Relaxed structures: Ti2PtNiSi2

Films of Ti2PtNiSi2 with (010) faces were cut to different thicknesses. Each has the bulk's composition, and bare surfaces. Indices refer to the conventional cell of the ordered crystal (Pmc21). The in-plane lattice was held at the bulk's, and all atoms relaxed.

The (010) surface of Ti2PtNiSi2 (Pmc21), 7.2 Å film, relaxed in PBE (VASP):
12
Lattice="6.2769 0 0 0 3.7295 0 0 0 19.1111" pbc="T T F"
Ti 3.007 1.865 6.69
Si 4.859 0 6.831
Pt 0.967 0 7.289
Ni 5.314 1.865 8.191
Si 1.408 1.865 8.752
Ti 3.275 0 9
Ti 0.136 0 10.111
Si 4.546 1.865 10.359
Ni 2.176 1.865 10.92
Pt 4.105 0 11.822
Si 1.721 0 12.28
Ti 6.146 1.865 12.421

The (010) surface of Ti2PtNiSi2 (Pmc21), 14.5 Å film, relaxed in PBE (VASP):
24
Lattice="6.2769 0 0 0 3.7295 0 0 0 26.3399" pbc="T T F"
Ti 3.016 1.865 6.667
Si 4.85 0 6.816
Pt 0.967 0 7.312
Ni 5.334 1.865 8.18
Si 1.449 1.865 8.739
Ti 3.335 0 9.04
Ti 0.121 0 10.068
Si 4.634 1.865 10.376
Ni 2.221 1.865 10.909
Pt 4.022 0 11.824
Si 1.616 0 12.177
Ti 6.095 1.865 12.602
Ti 2.957 1.865 13.738
Si 4.755 0 14.163
Pt 0.883 0 14.515
Ni 5.36 1.865 15.431
Si 1.496 1.865 15.964
Ti 3.259 0 16.272
Ti 0.197 0 17.3
Si 4.588 1.865 17.601
Ni 2.195 1.865 18.159
Pt 4.106 0 19.028
Si 1.712 0 19.524
Ti 6.154 1.865 19.672

The (010) surface of Ti2PtNiSi2 (Pmc21), 21.7 Å film, relaxed in PBE (VASP):
36
Lattice="6.2769 0 0 0 3.7295 0 0 0 33.5686" pbc="T T F"
Ti 3.016 1.865 6.664
Si 4.85 0 6.817
Pt 0.966 0 7.314
Ni 5.341 1.865 8.182
Si 1.455 1.865 8.739
Ti 3.339 0 9.038
Ti 0.128 0 10.07
Si 4.642 1.865 10.376
Ni 2.23 1.865 10.909
Pt 4.026 0 11.823
Si 1.621 0 12.18
Ti 6.105 1.865 12.603
Ti 2.958 1.865 13.73
Si 4.765 0 14.156
Pt 0.899 0 14.519
Ni 5.36 1.865 15.408
Si 1.499 1.865 15.966
Ti 3.291 0 16.288
Ti 0.153 0 17.281
Si 4.637 1.865 17.603
Ni 2.222 1.865 18.16
Pt 4.037 0 19.049
Si 1.626 0 19.412
Ti 6.097 1.865 19.839
Ti 2.967 1.865 20.965
Si 4.76 0 21.389
Pt 0.888 0 21.745
Ni 5.369 1.865 22.66
Si 1.503 1.865 23.193
Ti 3.267 0 23.499
Ti 0.2 0 24.531
Si 4.593 1.865 24.829
Ni 2.203 1.865 25.387
Pt 4.104 0 26.255
Si 1.711 0 26.752
Ti 6.155 1.865 26.905
